Relaxed structures: IrO2

In IrO2, one O atom in 32 was replaced by Si or Ge. All runs used one cell of 48 atoms, in which the atoms and the lattice relaxed.

Si substituting for O in IrO2 (Pa-3), 1 in 32, relaxed in r2SCAN:
{"group": "R3", "cell": {"a": 14.046, "c": 8.354}, "sites": [["Ir", "3a", 0, 0, 0.0006], ["Ir", "9b", 0.0011, 0.7538, 0.0006], ["Ir", "9b", 0.0013, 0.2477, 0.0003], ["Ir", "9b", 0.0863, 0.1739, 0.6654], ["Ir", "9b", 0.1667, 0.8327, 0.3338], ["Ir", "9b", 0.1713, 0.0858, 0.3355], ["O", "3a", 0, 0, 0.3822], ["O", "9b", 0.0011, 0.5003, 0.6484], ["O", "9b", 0.0174, 0.1333, 0.8827], ["O", "9b", 0.0187, 0.6353, 0.885], ["O", "9b", 0.0327, 0.2167, 0.2211], ["O", "9b", 0.0503, 0.8456, 0.4502], ["O", "9b", 0.0505, 0.353, 0.4494], ["O", "9b", 0.1298, 0.1163, 0.1197], ["O", "9b", 0.1473, 0.6963, 0.4456], ["O", "9b", 0.1749, 0.8249, 0.6872], ["O", "9b", 0.1774, 0.462, 0.2165], ["Si", "3a", 0, 0, 0.5934]]}

Si substituting for O in IrO2 (Pa-3), 1 in 32, relaxed in PBEsol:
{"group": "R3", "cell": {"a": 13.994, "c": 8.32}, "sites": [["Ir", "3a", 0, 0, 0], ["Ir", "9b", 0.0013, 0.7537, 0.0007], ["Ir", "9b", 0.0016, 0.2479, 0.0004], ["Ir", "9b", 0.087, 0.1747, 0.6654], ["Ir", "9b", 0.1668, 0.8327, 0.3339], ["Ir", "9b", 0.1707, 0.0855, 0.3354], ["O", "3a", 0, 0, 0.3796], ["O", "9b", 0.0007, 0.5001, 0.6481], ["O", "9b", 0.0175, 0.1334, 0.8824], ["O", "9b", 0.0183, 0.6349, 0.8851], ["O", "9b", 0.0331, 0.2165, 0.221], ["O", "9b", 0.05, 0.8453, 0.4498], ["O", "9b", 0.0503, 0.3525, 0.4496], ["O", "9b", 0.1297, 0.1165, 0.1197], ["O", "9b", 0.1475, 0.6968, 0.4459], ["O", "9b", 0.1749, 0.825, 0.688], ["O", "9b", 0.177, 0.4621, 0.2167], ["Si", "3a", 0, 0, 0.5942]]}

Si substituting for O in IrO2 (Pa-3), 1 in 32, relaxed in HSE06:
{"group": "R3", "cell": {"a": 13.967, "c": 8.3}, "sites": [["Ir", "3a", 0, 0, 0.9991], ["Ir", "9b", 0.0009, 0.7539, 0.0005], ["Ir", "9b", 0.0018, 0.2476, 0.0002], ["Ir", "9b", 0.0858, 0.1742, 0.665], ["Ir", "9b", 0.1671, 0.3345, 0.334], ["Ir", "9b", 0.1708, 0.0859, 0.3358], ["O", "3a", 0, 0, 0.3803], ["O", "9b", 0.0014, 0.5003, 0.6486], ["O", "9b", 0.0172, 0.1329, 0.8809], ["O", "9b", 0.0191, 0.6355, 0.885], ["O", "9b", 0.0326, 0.2169, 0.2215], ["O", "9b", 0.0502, 0.3529, 0.4504], ["O", "9b", 0.0512, 0.846, 0.4511], ["O", "9b", 0.1295, 0.1158, 0.1191], ["O", "9b", 0.1468, 0.6952, 0.4452], ["O", "9b", 0.1751, 0.351, 0.6886], ["O", "9b", 0.1783, 0.4629, 0.2175], ["Si", "3a", 0, 0, 0.5905]]}

Ge substituting for O in IrO2 (Pa-3), 1 in 32, relaxed in r2SCAN:
{"group": "R3", "cell": {"a": 14.075, "c": 8.358}, "sites": [["Ge", "3a", 0, 0, 0.6056], ["Ir", "3a", 0, 0, 0.9995], ["Ir", "9b", 0.0018, 0.7541, 0.0008], ["Ir", "9b", 0.0018, 0.248, 0.0006], ["Ir", "9b", 0.0893, 0.1793, 0.6655], ["Ir", "9b", 0.1669, 0.8326, 0.3335], ["Ir", "9b", 0.1703, 0.0852, 0.335], ["O", "3a", 0, 0, 0.3738], ["O", "9b", 0.0005, 0.4999, 0.6492], ["O", "9b", 0.0186, 0.1351, 0.8826], ["O", "9b", 0.0188, 0.6351, 0.885], ["O", "9b", 0.033, 0.2168, 0.2211], ["O", "9b", 0.0504, 0.3528, 0.4498], ["O", "9b", 0.0507, 0.8452, 0.4493], ["O", "9b", 0.1297, 0.1161, 0.1189], ["O", "9b", 0.1458, 0.6957, 0.4456], ["O", "9b", 0.1756, 0.8242, 0.6871], ["O", "9b", 0.1767, 0.462, 0.2163]]}

Ge substituting for O in IrO2 (Pa-3), 1 in 32, relaxed in PBEsol:
{"group": "R3", "cell": {"a": 14.024, "c": 8.323}, "sites": [["Ge", "3a", 0, 0, 0.6074], ["Ir", "3a", 0, 0, 0.9988], ["Ir", "9b", 0.0019, 0.754, 0.0009], ["Ir", "9b", 0.0021, 0.2482, 0.0008], ["Ir", "9b", 0.09, 0.1801, 0.6654], ["Ir", "9b", 0.1669, 0.8326, 0.3335], ["Ir", "9b", 0.1699, 0.085, 0.335], ["O", "3a", 0, 0, 0.3718], ["O", "9b", 0.0001, 0.4997, 0.6489], ["O", "9b", 0.0184, 0.6348, 0.8852], ["O", "9b", 0.0188, 0.1352, 0.8823], ["O", "9b", 0.0333, 0.2167, 0.2212], ["O", "9b", 0.0502, 0.3524, 0.4499], ["O", "9b", 0.0504, 0.845, 0.4489], ["O", "9b", 0.1296, 0.1162, 0.1188], ["O", "9b", 0.1458, 0.696, 0.4457], ["O", "9b", 0.1757, 0.8243, 0.6876], ["O", "9b", 0.1764, 0.4622, 0.2165]]}

Ge substituting for O in IrO2 (Pa-3), 1 in 32, relaxed in HSE06:
{"group": "R3", "cell": {"a": 14.001, "c": 8.298}, "sites": [["Ge", "3a", 0, 0, 0.6024], ["Ir", "3a", 0, 0, 0.9982], ["Ir", "9b", 0.0016, 0.7541, 0.001], ["Ir", "9b", 0.0024, 0.2481, 0.0005], ["Ir", "9b", 0.0889, 0.1797, 0.6652], ["Ir", "9b", 0.1673, 0.3347, 0.3336], ["Ir", "9b", 0.1701, 0.0854, 0.3353], ["O", "3a", 0, 0, 0.3727], ["O", "9b", 0.0009, 0.5, 0.649], ["O", "9b", 0.0184, 0.135, 0.8813], ["O", "9b", 0.019, 0.6352, 0.885], ["O", "9b", 0.0327, 0.2169, 0.2215], ["O", "9b", 0.0498, 0.3524, 0.4508], ["O", "9b", 0.0517, 0.8455, 0.4499], ["O", "9b", 0.1295, 0.1157, 0.1183], ["O", "9b", 0.1451, 0.6945, 0.4453], ["O", "9b", 0.1757, 0.3523, 0.6881], ["O", "9b", 0.1773, 0.4626, 0.2175]]}
